Relaxed structures: Lu2GeTe

In Lu2GeTe, a fraction x of the Ge atoms was replaced by Sn. Every composition used one cell of 8 atoms with 2 of these sites, and the atoms and the lattice relaxed.

Lu2GeTe (I-42d), relaxed in HSE06 (our DFT code):
{"group": "I-42d", "cell": {"a": 6.587, "c": 13.335}, "sites": [["Ge", "4a", 0, 0, 0], ["Lu", "8d", 0.2105, 0.75, 0.125], ["Te", "4b", 0, 0, 0.5]]}

Lu2GeTe (I-42d), relaxed in OFR2 (VASP):
{"group": "I-42d", "cell": {"a": 6.478, "c": 13.172}, "sites": [["Ge", "4a", 0, 0, 0], ["Lu", "8d", 0.2107, 0.75, 0.125], ["Te", "4b", 0, 0, 0.5]]}

Lu4SnGeTe2 (I-4), unstable to distortion according to a learned potential, relaxed in PBEsol (our DFT code):
{"group": "I-4", "cell": {"a": 6.507, "c": 13.734}, "sites": [["Ge", "2a", 0, 0, 0], ["Lu", "8g", 0.2235, 0.7632, 0.12], ["Sn", "2c", 0, 0.5, 0.25], ["Te", "2b", 0, 0, 0.5], ["Te", "2d", 0, 0.5, 0.75]]}

Lu4SnGeTe2 (I-4), unstable to distortion according to a learned potential, relaxed in r2SCAN (our DFT code):
{"group": "I-4", "cell": {"a": 6.629, "c": 13.625}, "sites": [["Ge", "2a", 0, 0, 0], ["Lu", "8g", 0.2221, 0.763, 0.1198], ["Sn", "2c", 0, 0.5, 0.25], ["Te", "2b", 0, 0, 0.5], ["Te", "2d", 0, 0.5, 0.75]]}

Lu4SnGeTe2 (I-4), unstable to distortion according to a learned potential, relaxed in OFR2 (VASP):
{"group": "I-4", "cell": {"a": 6.55, "c": 13.602}, "sites": [["Ge", "2a", 0, 0, 0], ["Lu", "8g", 0.2229, 0.7629, 0.1199], ["Sn", "2c", 0, 0.5, 0.25], ["Te", "2b", 0, 0, 0.5], ["Te", "2d", 0, 0.5, 0.75]]}

Lu2SnTe (I-42d), unstable to distortion according to a learned potential, relaxed in HSE06 (our DFT code):
{"group": "I-42d", "cell": {"a": 6.725, "c": 14.22}, "sites": [["Lu", "8d", 0.2342, 0.75, 0.125], ["Sn", "4a", 0, 0, 0], ["Te", "4b", 0, 0, 0.5]]}

Lu2SnTe (I-42d), unstable to distortion according to a learned potential, relaxed in OFR2 (VASP):
{"group": "I-42d", "cell": {"a": 6.578, "c": 14.08}, "sites": [["Lu", "8d", 0.2353, 0.75, 0.125], ["Sn", "4a", 0, 0, 0], ["Te", "4b", 0, 0, 0.5]]}
